Computed properties of In2GaAl3N6 (P31m)

This crystal was modelled from GaAlN2 (P3m1; itself made from AlN by substitution) by replacing 66.7% of the Ga by In in an ordered pattern.

How was it computed?
We optimised the atoms and lattice with plane-wave r2SCAN in our DFT code, keeping the symmetry. For comparison we relaxed it with PBE+D3 (Quantum ESPRESSO).

Computing times, on virtual CPUs of a shared Intel Xeon (Granite Rapids) server
Method | k-points | One run
r2SCAN (our DFT code) | 5×5×5 | 68 s on 1 CPU
r2SCAN (VASP) | 5×5×5 | not given
PBE+D3 (Quantum ESPRESSO) | 5×5×5 | not given
One run is the wall time to compute the 12-atom cell from scratch, at fixed geometry with those k-points, plus any analysis of its bands, orbitals and charges, which differs between methods.

Where are the atoms?
data_In2GaAl3N6
_symmetry_space_group_name_H-M 'P31m'
_symmetry_Int_Tables_number 157
_cell_length_a 5.642
_cell_length_b 5.642
_cell_length_c 5.309
_cell_angle_alpha 90
_cell_angle_beta 90
_cell_angle_gamma 120
loop_
_atom_site_label
_atom_site_fract_x
_atom_site_fract_y
_atom_site_fract_z
N1 0 0.3089 0.1445
N2 0.3333 0.6667 0.5885
N3 0 0 0.6242
Al1 0 0.3269 0.4968
In1 0.3333 0.6667 0.9976
Ga1 0 0 0.9997

What is known of its stability?
At 0 K, r2SCAN finds no imaginary vibration at the zone centre. Its r2SCAN energy of mixing from GaAlN2 and InAlN2 in the P3m1 structure is −5 meV/atom.

What does the calculation predict?
Property | r2SCAN | PBE+D3
Band gap (eV) | 1.96 | 1.50
Formation energy (eV/atom) | −0.876 | n/a
Volume per atom (Å³) | 12.20 | 12.33
Mean static permittivity | 9.7 | n/a
Bulk modulus (GPa) | 181 | n/a

In r2SCAN the gap is direct in this ordered cell; the valence edge is mainly N p; the conduction edge is mainly N s and In s.